SnTiI8 (P2)

This crystal was modelled from HfTiCl8 (P2; itself made from HfCl4 by substitution) by replacing Cl by I, then replacing Hf by Sn.

Structure relaxed by PBE+D3(BJ) in the program GPAW. Also run on that structure: the hybrid HSE06 (VASP). Relaxed separately: the machine-learned potential PET-OMAD-S+D3(BJ).

Computing times, on virtual CPUs of a shared server
Method | k-points | One run
PBE+D3(BJ) (GPAW) | 4×3×4 | 3.9 min on 4 CPUs
MS2 (VASP) | 4×3×4 | not given
HSE06 (VASP) | 2×2×2 | not given
PET-OMAD-S+D3(BJ) | n/a | under 1 s on 1 CPU
One run is the wall time to compute the 10-atom cell from scratch, at fixed geometry with those k-points, plus any analysis of its bands, orbitals and charges, which differs between methods.

Spin-orbit coupling is left out of the properties listed below, though the crystal holds I. The formation energy's elemental references include the I2 molecule.

Property | Method and value
Band gap (eV) | PBE+D3(BJ) gives 0.46, HSE06 gives 1.15
Formation energy (eV/atom) | PBE+D3(BJ) gives −0.863, PET-OMAD-S+D3(BJ) gives −0.898
Volume per atom (Å³) | PBE+D3(BJ) gives 38.16, PET-OMAD-S+D3(BJ) gives 34.12
Bulk modulus (GPa) | PET-OMAD-S+D3(BJ) gives 19
Harmonic-mean hole mass (m_e) | PBE+D3(BJ) gives 0.66

In PBE+D3(BJ) the gap is indirect; the valence edge is mainly I p; the conduction edge is mainly I p and Sn s.

At 0 K, PET-OMAD-S+D3(BJ) finds no imaginary vibration in a supercell of 80 atoms.

{"space_group": "P2 (No. 3)", "abc_angstrom": [6.905, 8.246, 7.013], "angles": [90, 107.17, 90], "sites": [["I", "2e", 0.2706, 0.6068, 0.2614], ["I", "2e", 0.7619, 0.8804, 0.2327], ["I", "2e", 0.2766, 0.1321, 0.2503], ["I", "2e", 0.2493, 0.3815, 0.738], ["Ti", "1d", 0.5, 0.3377, 0.5], ["Sn", "1b", 0, 0.6605, 0.5]]}